Relaxed structures: Hf3TiSe8

One point defect at a time was put into Hf3TiSe8: Se vacancy (site 3 of 4); Hf vacancy (site 2 of 2); Ti interstitial. The perfect cell has 36 atoms. Its lattice was held, and the atoms relaxed.

A neutral Se vacancy (site 3 of 4) in Hf3TiSe8 (P-3m1), 36-atom cell, relaxed in r2SCAN+D3(BJ):
{"group": "P31m", "cell": {"a": 6.42, "c": 24.622}, "sites": [["Hf", "3c", 0, 0.3333, 0.0001], ["Hf", "3c", 0, 0.3335, 0.747], ["Hf", "3c", 0, 0.3337, 0.2532], ["Se", "1a", 0, 0, 0.0641], ["Se", "1a", 0, 0, 0.317], ["Se", "1a", 0, 0, 0.8108], ["Se", "2b", "1/3", "2/3", 0.0641], ["Se", "2b", "1/3", "2/3", 0.3176], ["Se", "2b", "1/3", "2/3", 0.5601], ["Se", "2b", "1/3", "2/3", 0.8108], ["Se", "3c", 0, 0.6667, 0.9361], ["Se", "3c", 0, 0.6667, 0.1893], ["Se", "3c", 0, 0.6671, 0.6827], ["Se", "3c", 0, 0.7021, 0.443], ["Ti", "3c", 0, 0.3937, 0.4962]]}

A neutral Se vacancy (site 3 of 4) in Hf3TiSe8 (P-3m1), 36-atom cell, relaxed in rVV10:
{"group": "P31m", "cell": {"a": 6.496, "c": 24.578}, "sites": [["Hf", "3c", 0, 0.3333, 0], ["Hf", "3c", 0, 0.3335, 0.747], ["Hf", "3c", 0, 0.3339, 0.253], ["Se", "1a", 0, 0, 0.0654], ["Se", "1a", 0, 0, 0.3181], ["Se", "1a", 0, 0, 0.8121], ["Se", "2b", "1/3", "2/3", 0.0654], ["Se", "2b", "1/3", "2/3", 0.3188], ["Se", "2b", "1/3", "2/3", 0.5617], ["Se", "2b", "1/3", "2/3", 0.8122], ["Se", "3c", 0, 0.6667, 0.9347], ["Se", "3c", 0, 0.6668, 0.1878], ["Se", "3c", 0, 0.6673, 0.6814], ["Se", "3c", 0, 0.7019, 0.4422], ["Ti", "3c", 0, 0.3947, 0.4966]]}

A neutral Hf vacancy (site 2 of 2) in Hf3TiSe8 (P-3m1), 36-atom cell, relaxed in r2SCAN+D3(BJ):
{"group": "P31m", "cell": {"a": 6.42, "c": 24.622}, "sites": [["Hf", "1a", 0, 0, 0.2543], ["Hf", "1a", 0, 0, 0.9956], ["Hf", "2b", "1/3", "2/3", 0.2543], ["Hf", "2b", "1/3", "2/3", 0.7452], ["Hf", "2b", "1/3", "2/3", 0.9958], ["Se", "3c", 0, 0.3293, 0.6834], ["Se", "3c", 0, 0.3325, 0.446], ["Se", "3c", 0, 0.3333, 0.1902], ["Se", "3c", 0, 0.3337, 0.9317], ["Se", "3c", 0, 0.6654, 0.5639], ["Se", "3c", 0, 0.6667, 0.3185], ["Se", "3c", 0, 0.6669, 0.06], ["Se", "3c", 0, 0.6722, 0.8057], ["Ti", "1a", 0, 0, 0.5053], ["Ti", "2b", "1/3", "2/3", 0.5047]]}

A neutral Hf vacancy (site 2 of 2) in Hf3TiSe8 (P-3m1), 36-atom cell, relaxed in rVV10:
{"group": "P31m", "cell": {"a": 6.496, "c": 24.578}, "sites": [["Hf", "1a", 0, 0, 0.2538], ["Hf", "1a", 0, 0, 0.9964], ["Hf", "2b", "1/3", "2/3", 0.2538], ["Hf", "2b", "1/3", "2/3", 0.746], ["Hf", "2b", "1/3", "2/3", 0.9966], ["Se", "3c", 0, 0.3296, 0.6825], ["Se", "3c", 0, 0.3322, 0.4439], ["Se", "3c", 0, 0.3334, 0.1884], ["Se", "3c", 0, 0.3339, 0.9311], ["Se", "3c", 0, 0.6647, 0.5643], ["Se", "3c", 0, 0.6667, 0.3194], ["Se", "3c", 0, 0.667, 0.0622], ["Se", "3c", 0, 0.6736, 0.8078], ["Ti", "1a", 0, 0, 0.5047], ["Ti", "2b", "1/3", "2/3", 0.5037]]}

A neutral Ti interstitial in Hf3TiSe8 (P-3m1), 36-atom cell, relaxed in r2SCAN+D3(BJ):
{"group": "P31m", "cell": {"a": 6.42, "c": 24.622}, "sites": [["Hf", "1a", 0, 0, 0.2525], ["Hf", "1a", 0, 0, 0.7508], ["Hf", "1a", 0, 0, 0.9954], ["Hf", "2b", "1/3", "2/3", 0.2524], ["Hf", "2b", "1/3", "2/3", 0.7471], ["Hf", "2b", "1/3", "2/3", 0.9992], ["Se", "3c", 0, 0.3326, 0.6853], ["Se", "3c", 0, 0.3332, 0.1882], ["Se", "3c", 0, 0.3335, 0.4424], ["Se", "3c", 0, 0.3399, 0.9312], ["Se", "3c", 0, 0.6603, 0.8152], ["Se", "3c", 0, 0.6666, 0.3164], ["Se", "3c", 0, 0.6669, 0.5605], ["Se", "3c", 0, 0.6675, 0.061], ["Ti", "1a", 0, 0, 0.501], ["Ti", "1a", 0, 0, 0.8732], ["Ti", "2b", "1/3", "2/3", 0.5014]]}

A neutral Ti interstitial in Hf3TiSe8 (P-3m1), 36-atom cell, relaxed in rVV10:
{"group": "P31m", "cell": {"a": 6.496, "c": 24.578}, "sites": [["Hf", "1a", 0, 0, 0.253], ["Hf", "1a", 0, 0, 0.7494], ["Hf", "1a", 0, 0, 0.9972], ["Hf", "2b", "1/3", "2/3", 0.0013], ["Hf", "2b", "1/3", "2/3", 0.2528], ["Hf", "2b", "1/3", "2/3", 0.7454], ["Se", "3c", 0, 0.3323, 0.6824], ["Se", "3c", 0, 0.3332, 0.1872], ["Se", "3c", 0, 0.3337, 0.4404], ["Se", "3c", 0, 0.3409, 0.9317], ["Se", "3c", 0, 0.6593, 0.8151], ["Se", "3c", 0, 0.6665, 0.3181], ["Se", "3c", 0, 0.6671, 0.5609], ["Se", "3c", 0, 0.6678, 0.0643], ["Ti", "1a", 0, 0, 0.4998], ["Ti", "1a", 0, 0, 0.8734], ["Ti", "2b", "1/3", "2/3", 0.5008]]}
